Ta3IrRu3Al (I4mm)

Ta3IrRu3Al was built from Ta3Ru4Al (P4/mmm) by replacing 25% of the Ru by Ir in an ordered pattern.

The geometry is from r2SCAN (VASP, 450 eV cutoff) under symmetry constraints. Values from PBEsol (Quantum ESPRESSO) and the machine-learned potential PET-OMat-S follow a separate relaxation.

Computing times, on virtual CPUs of a shared Intel Xeon server
Method | k-points | One run
r2SCAN (VASP) | 7×7×7 | not given
PBEsol (Quantum ESPRESSO) | 7×7×7 | 11 min on 16 CPUs
TM (VASP) | 7×7×7 | not given
PET-OMat-S | n/a | under 1 s on 1 CPU
One run is the wall time to compute the 16-atom cell from scratch, at fixed geometry with those k-points, plus any analysis of its bands, orbitals and charges, which differs between methods.

A machine-learned potential finds that this structure, once disturbed, distorts and gains at least 16 meV per atom. The density of states is a broadened average over interpolated bands, and can be 20% or more from the value at the Fermi level itself.

data_Ta3IrRu3Al
_symmetry_space_group_name_H-M 'I4mm'
_symmetry_Int_Tables_number 107
_cell_length_a 4.295
_cell_length_b 4.295
_cell_length_c 26.525
_cell_angle_alpha 90
_cell_angle_beta 90
_cell_angle_gamma 90
loop_
_atom_site_label
_atom_site_fract_x
_atom_site_fract_y
_atom_site_fract_z
Al1 0 0.5 0.2494
Ir1 0 0 0.0702
Ru1 0 0 0.5719
Ru2 0 0 0.4284
Ru3 0 0 0.9284
Ru4 0 0 0.1931
Ru5 0 0 0.6928
Ru6 0 0 0.3077
Ir2 0 0 0.8062
Ta1 0 0.5 0.4989
Ta2 0 0.5 0.1325
Ta3 0 0.5 0.3699

Property | r2SCAN | PBEsol | PET-OMat-S
Formation energy (eV/atom) | −0.574 | −0.491 | −0.500
Volume per atom (Å³) | 15.29 | 15.01 | 15.49
Bulk modulus (GPa) | n/a | n/a | 231
Density of states within 0.4 eV of E_F (states/eV per atom) | 0.50 | 0.59 | n/a

It has no band gap in r2SCAN, and the states at the Fermi level are mainly Ta d and Ru d.

At 0 K, PET-OMat-S finds it unstable, with imaginary vibration in a supercell of 64 atoms (down to 66i cm⁻¹).